Crystal record: RbKPdBrCl3 (Pm)

RbKPdBrCl3 was built from RbKPdBr4 (Pmmm) by replacing 75% of the Br by Cl in an ordered pattern.

The geometry is from HSE06 (our DFT code, 420 eV cutoff) under symmetry constraints. Single-point runs followed with MS2 (GPAW). Values from r2SCAN (our DFT code) and the machine-learned potential PET-MAD-S 1.6 follow a separate relaxation.

Computing times, on virtual CPUs of a shared AMD EPYC server
Method | k-points | One run
HSE06 (our DFT code) | 6×3×3 | 76 s on 2 CPUs
r2SCAN (our DFT code) | 6×3×3 | 52 s on 1 CPU
MS2 (GPAW) | 6×3×3 | not given
PET-MAD-S 1.6 | n/a | under 1 s on 1 CPU
One run is the wall time to compute the 7-atom cell from scratch, at fixed geometry with those k-points, plus any analysis of its bands, orbitals and charges, which differs between methods.

The formation energy's elemental references include the Br2 molecule.

{"space_group": "Pm (No. 6)", "abc_angstrom": [7.22, 4.326, 7.465], "angles": [90, 92.72, 90], "sites": [["K", "1a", 0.5078, 0, 0.4881], ["Cl", "1b", 0.2218, 0.5, 0.2863], ["Cl", "1b", 0.7762, 0.5, 0.7109], ["Cl", "1b", 0.7644, 0.5, 0.274], ["Br", "1b", 0.2438, 0.5, 0.7346], ["Rb", "1a", 0.9869, 0, 0.0072], ["Pd", "1b", 0.9991, 0.5, 0.499]]}

Rb has 2 Br at 3.55 and 6 Cl at 3.40 Å; K has 2 Br at 3.47 and 6 Cl at 3.30 to 3.31 Å; Pd has 1 Br at 2.43 and 3 Cl at 2.31 to 2.33 Å.

At 0 K, HSE06 finds no imaginary vibration at the zone centre.

Band gap (eV): HSE06 gives 2.98, r2SCAN gives 1.66, MS2 gives 1.89
Formation energy (eV/atom): HSE06 gives −1.519, r2SCAN gives −1.586, PET-MAD-S 1.6 gives −1.597
Volume per atom (Å³): HSE06 gives 33.27, r2SCAN gives 32.04, PET-MAD-S 1.6 gives 31.82
Bulk modulus (GPa): PET-MAD-S 1.6 gives 14
Harmonic-mean electron mass (m_e): r2SCAN gives 1.057
Shear modulus (GPa): PET-MAD-S 1.6 gives 9

In HSE06 the gap is direct.